Relaxed structures: La5Ag4Sn

Films of La5Ag4Sn were cut with (110) or (101) faces. Each has the bulk's composition, and bare surfaces. Indices refer to the conventional cell of the ordered crystal (P4/mmm). On the cubic axes of the simpler crystal in which Ag and Sn aren't told apart, (110) is of the type {110} and (101) is of the type {510}. The in-plane lattice was held at the bulk's, and all atoms relaxed.

The (110) surface of La5Ag4Sn (P4/mmm), 10.5 Å film, relaxed in r2SCAN:
40
Lattice="19.2975 0 0 0 5.4223 0 0 0 20.9073" pbc="T T F"
Sn 9.649 0 5.927
La 7.782 2.711 6.242
La 11.515 2.711 6.242
La 0 2.711 6.416
La 3.84 2.711 6.372
La 15.457 2.711 6.372
Ag 5.748 0 6.7
Ag 13.55 0 6.7
Ag 1.899 0 6.785
Ag 17.399 0 6.785
Ag 1.962 2.711 8.857
Ag 5.748 2.711 8.859
Sn 9.649 2.711 8.948
Ag 13.549 2.711 8.859
Ag 17.335 2.711 8.857
La 7.767 0 9.11
La 11.531 0 9.11
La 3.888 0 9.218
La 15.409 0 9.218
La 0 0 9.33
La 0 2.711 11.577
La 3.888 2.711 11.69
La 15.409 2.711 11.69
La 7.767 2.711 11.797
La 11.531 2.711 11.797
Ag 5.748 0 12.048
Sn 9.649 0 11.959
Ag 13.549 0 12.048
Ag 1.962 0 12.051
Ag 17.335 0 12.051
Ag 1.899 2.711 14.122
Ag 17.399 2.711 14.122
Ag 5.748 2.711 14.208
Ag 13.55 2.711 14.208
La 0 0 14.491
La 3.84 0 14.535
La 15.457 0 14.535
La 7.782 0 14.665
La 11.515 0 14.665
Sn 9.649 2.711 14.98

The (110) surface of La5Ag4Sn (P4/mmm), 10.5 Å film, relaxed in PBEsol:
40
Lattice="19.3722 0 0 0 5.2726 0 0 0 20.9073" pbc="T T F"
Sn 9.686 0 6.226
La 3.818 2.636 6.391
La 7.758 2.636 6.377
La 11.614 2.636 6.377
La 15.554 2.636 6.391
La 0 2.636 6.502
Ag 5.716 0 6.828
Ag 13.656 0 6.828
Ag 1.904 0 6.899
Ag 17.468 0 6.899
Ag 1.995 2.636 8.842
Ag 5.683 2.636 8.818
Ag 13.689 2.636 8.818
Ag 17.378 2.636 8.842
Sn 9.686 2.636 8.987
La 7.721 0 9.206
La 11.652 0 9.206
La 3.863 0 9.304
La 15.51 0 9.304
La 0 0 9.432
La 0 2.636 11.475
La 3.863 2.636 11.603
La 15.51 2.636 11.603
La 7.721 2.636 11.701
La 11.652 2.636 11.701
Sn 9.686 0 11.92
Ag 1.995 0 12.066
Ag 5.683 0 12.089
Ag 13.689 0 12.089
Ag 17.378 0 12.066
Ag 1.904 2.636 14.008
Ag 17.468 2.636 14.008
Ag 5.716 2.636 14.079
Ag 13.656 2.636 14.079
La 0 0 14.406
La 3.818 0 14.517
La 7.758 0 14.53
La 11.614 0 14.53
La 15.554 0 14.517
Sn 9.686 2.636 14.681

The (101) surface of La5Ag4Sn (P4/mmm), 14.6 Å film, relaxed in r2SCAN:
40
Lattice="19.6743 0 0 0 3.8342 0 0 0 26.9207" pbc="T T F"
La 11.962 0 6.508
Ag 2.31 1.917 6.706
Ag 5.111 1.917 7.221
Sn 9.603 1.917 7.338
La 15.57 0 7.601
La 19.59 0 7.993
La 7.331 0 8.725
Ag 13.212 1.917 8.814
La 3.337 0 9.032
Ag 17.426 1.917 9.267
La 10.868 0 10.115
Ag 0.841 1.917 10.406
Ag 5.331 1.917 10.764
La 14.895 0 10.857
Sn 8.345 1.917 11.35
La 18.304 0 11.776
Ag 12.59 1.917 12.156
La 2.734 0 12.315
La 6.246 0 13.206
Ag 15.717 1.917 13.33
Ag 0.443 1.917 13.591
La 9.914 0 13.715
La 13.426 0 14.606
Ag 3.57 1.917 14.764
La 17.531 0 15.144
Sn 7.815 1.917 15.571
La 1.265 0 16.064
Ag 10.829 1.917 16.157
Ag 15.319 1.917 16.515
La 5.292 0 16.806
Ag 18.408 1.917 17.653
La 12.823 0 17.889
Ag 2.948 1.917 18.106
La 8.829 0 18.196
La 16.245 0 18.928
La 0.59 0 19.32
Sn 6.557 1.917 19.583
Ag 11.049 1.917 19.699
Ag 13.85 1.917 20.214
La 4.198 0 20.413

The (101) surface of La5Ag4Sn (P4/mmm), 14.6 Å film, relaxed in PBEsol:
40
Lattice="19.7277 0 0 0 3.7283 0 0 0 26.9207" pbc="T T F"
La 12.151 0 6.731
Ag 2.355 1.864 6.871
Ag 5.119 1.864 7.481
Sn 9.753 1.864 7.509
La 15.646 0 7.755
La 19.67 0 8.09
La 7.4 0 8.808
Ag 13.253 1.864 9.039
La 3.299 0 9.189
Ag 17.537 1.864 9.397
La 10.91 0 10.268
Ag 0.807 1.864 10.495
Ag 5.399 1.864 10.749
La 15.023 0 10.914
Sn 8.364 1.864 11.41
La 18.31 0 11.879
Ag 12.706 1.864 12.169
La 2.793 0 12.308
La 6.23 0 13.209
Ag 15.712 1.864 13.361
Ag 0.492 1.864 13.56
La 9.974 0 13.712
La 13.411 0 14.613
Ag 3.498 1.864 14.752
La 17.622 0 15.041
Sn 7.839 1.864 15.51
La 1.181 0 16.006
Ag 10.805 1.864 16.172
Ag 15.396 1.864 16.425
La 5.294 0 16.653
Ag 18.394 1.864 17.523
La 12.905 0 17.732
Ag 2.951 1.864 17.881
La 8.804 0 18.113
La 16.262 0 18.83
La 0.558 0 19.165
Sn 6.451 1.864 19.412
Ag 11.085 1.864 19.44
Ag 13.848 1.864 20.049
La 4.053 0 20.19
